Relaxed structures: InGa4N5

In InGa4N5, one N atom in 15 (next to 2 Ga and 2 In) was replaced by O or As. All runs used one cell of 30 atoms, in which the atoms and the lattice relaxed.

O substituting for N (next to 2 Ga and 2 In) in InGa4N5 (Imm2), 1 in 15, relaxed in r2SCAN:
30
Lattice="-3.2355 0 -4.6182 6.4696 0 -4.6173 -1.6177 -8.1836 -2.3091" pbc="T T T"
N 1.611 -6.381 -10.333
Ga 0.002 -6.477 -9.22
Ga 3.232 -3.325 -9.228
In 3.202 0 -9.203
N 0.005 -4.907 -8.038
N 3.231 -4.911 -8.039
N 3.228 -1.803 -8.024
Ga -1.612 -4.854 -6.92
Ga 1.613 -4.86 -6.901
Ga 4.85 -4.858 -6.919
Ga 1.62 -1.707 -6.91
O 4.847 0 -6.114
N 1.656 0 -5.961
N -1.614 -6.395 -5.723
N 1.618 -6.386 -5.696
N -1.619 -3.28 -5.731
N 1.623 -3.277 -5.729
N 4.849 -3.272 -5.73
Ga -3.232 -6.401 -4.673
Ga -0.006 -6.473 -4.607
Ga 0.006 -3.33 -4.611
Ga 3.231 -3.324 -4.592
In -0.002 0 -4.616
In 3.264 0 -4.569
N -0.002 -4.903 -3.422
N 0.004 -1.788 -3.414
N 3.236 -1.797 -3.387
Ga -1.614 -1.782 -2.364
Ga 1.612 -1.711 -2.297
N 1.58 0 -1.354

O substituting for N (next to 2 Ga and 2 In) in InGa4N5 (Imm2), 1 in 15, relaxed in PBEsol:
30
Lattice="-3.2358 0 -4.6151 6.4702 0 -4.6142 -1.6179 -8.1789 -2.3076" pbc="T T T"
N 1.61 -6.382 -10.327
Ga 0.001 -6.473 -9.214
Ga 3.233 -3.321 -9.224
In 3.215 0 -9.195
N 0.005 -4.904 -8.034
N 3.232 -4.905 -8.034
N 3.228 -1.797 -8.019
Ga -1.612 -4.851 -6.917
Ga 1.613 -4.857 -6.9
Ga 4.851 -4.857 -6.917
Ga 1.619 -1.705 -6.906
O 4.848 0 -6.085
N 1.652 0 -5.957
N -1.614 -6.394 -5.719
N 1.62 -6.385 -5.696
N -1.619 -3.278 -5.729
N 1.623 -3.275 -5.726
N 4.849 -3.274 -5.727
Ga -3.232 -6.399 -4.666
Ga -0.005 -6.469 -4.605
Ga 0.005 -3.327 -4.609
Ga 3.231 -3.322 -4.592
In -0.003 0 -4.613
In 3.252 0 -4.564
N -0.001 -4.901 -3.421
N 0.004 -1.785 -3.412
N 3.238 -1.793 -3.389
Ga -1.614 -1.78 -2.358
Ga 1.613 -1.71 -2.297
N 1.584 0 -1.354

As substituting for N (next to 2 Ga and 2 In) in InGa4N5 (Imm2), 1 in 15, relaxed in r2SCAN:
30
Lattice="-3.2793 0 -4.6275 6.5617 0 -4.6298 -1.6396 -8.3613 -2.3138" pbc="T T T"
N 1.629 -6.463 -10.36
Ga 3.251 -3.366 -9.285
Ga -0.001 -6.609 -9.242
N 0.017 -5 -8.08
N 3.271 -4.91 -8.074
N 3.268 -1.898 -8.046
Ga 4.891 -4.996 -6.972
Ga -1.617 -4.934 -6.978
Ga 1.64 -4.966 -6.932
Ga 1.639 -1.752 -6.928
N 1.607 0 -6.003
As 4.952 0 -6.013
N -1.602 -6.475 -5.795
N 4.911 -3.452 -5.76
N -1.653 -3.359 -5.756
N 1.657 -3.361 -5.766
N 1.614 -6.487 -5.682
Ga -3.259 -6.319 -4.75
Ga 0.022 -3.427 -4.665
Ga -0.02 -6.596 -4.598
Ga 3.28 -3.395 -4.618
In 0 0 -4.603
In -3.071 0 -4.384
In 3.106 0 -4.425
N 0.038 -1.887 -3.481
N -0.014 -5.003 -3.442
N 3.254 -1.874 -3.368
Ga -1.619 -2.042 -2.436
Ga 1.619 -1.766 -2.284
N 1.672 0 -1.373

As substituting for N (next to 2 Ga and 2 In) in InGa4N5 (Imm2), 1 in 15, relaxed in PBEsol:
30
Lattice="-3.2758 0 -4.6267 6.5548 0 -4.629 -1.6379 -8.3536 -2.3134" pbc="T T T"
N 1.625 -6.46 -10.358
Ga 3.247 -3.36 -9.286
Ga -0.001 -6.607 -9.237
N 0.018 -4.995 -8.08
N 3.267 -4.901 -8.071
N 3.263 -1.893 -8.044
Ga 4.885 -4.994 -6.973
Ga -1.615 -4.929 -6.979
Ga 1.638 -4.963 -6.931
Ga 1.637 -1.747 -6.924
N 1.606 0 -5.995
As 4.951 0 -6.02
N -1.599 -6.47 -5.795
N 4.904 -3.452 -5.758
N -1.652 -3.356 -5.755
N 1.655 -3.358 -5.767
N 1.613 -6.484 -5.681
Ga -3.255 -6.307 -4.752
Ga 0.023 -3.425 -4.666
Ga -0.021 -6.594 -4.596
Ga 3.276 -3.391 -4.618
In -0.001 0 -4.596
In -3.069 0 -4.38
In 3.109 0 -4.427
N 0.039 -1.884 -3.481
N -0.014 -4.998 -3.442
N 3.25 -1.869 -3.367
Ga -1.617 -2.046 -2.439
Ga 1.617 -1.76 -2.282
N 1.669 0 -1.368
